Computed properties of Bi2RuScO6 (P4/mmm)

This crystal was built from Bi2RuFeO6 (P2/m; itself made from BiFeO3 by substitution) by replacing Fe by Ti, then replacing Ti by Sc.

Structure relaxed by PBEsol in the program VASP. Also run on that structure: r2SCAN (VASP). Relaxed separately: the machine-learned potential SevenNet-l3i5.

Computing times, on virtual CPUs of a shared server
Method | k-points | One run
PBEsol (VASP) | 9×6×6 | 4.6 min on 2 CPUs
r2SCAN (VASP) | 9×6×6 | 2.8 min on 6 CPUs
SevenNet-l3i5 | n/a | under 1 s on 1 CPU
One run is the wall time to compute the 10-atom cell from scratch, at fixed geometry with those k-points, plus any analysis of its bands, orbitals and charges, which differs between methods.

A machine-learned potential finds that this structure, once disturbed, distorts and gains at least 196 meV per atom. The density of states is a broadened average over interpolated bands, and can be 20% or more from the value at the Fermi level itself. PBEsol often misses the gap of magnetic compounds like this one. Bulk Bi2RuScO6 was computed with parallel spins. At its relaxed geometry under PBEsol, one antiparallel start ends about 20 meV per magnetic atom higher, and no other order was tried.

The crystal is tetragonal, P4/mmm (No. 123), with a = 5.641 Å, c = 3.952 Å. Its sites are O 1a (0, 0, 0), 4k (0.243, 0.243, 1/2), 1c (1/2, 1/2, 0); Sc 1d (1/2, 1/2, 1/2); Ru 1b (0, 0, 1/2); Bi 2f (0, 1/2, 0).

At 0 K, SevenNet-l3i5 finds it unstable, with imaginary vibration at the zone centre (down to 266i cm⁻¹).

Formation energy (eV/atom): PBEsol gives −1.537, SevenNet-l3i5 gives −1.407
Spin moment per atom (μB): PBEsol gives 0.11, r2SCAN gives 0.13
Volume per atom (Å³): PBEsol gives 12.57, SevenNet-l3i5 gives 13.05
Density of states at E_F (states/eV per atom): PBEsol gives 0.37, r2SCAN gives 0.27

It has no band gap in PBEsol, and the states at the Fermi level are mainly Ru d and O p.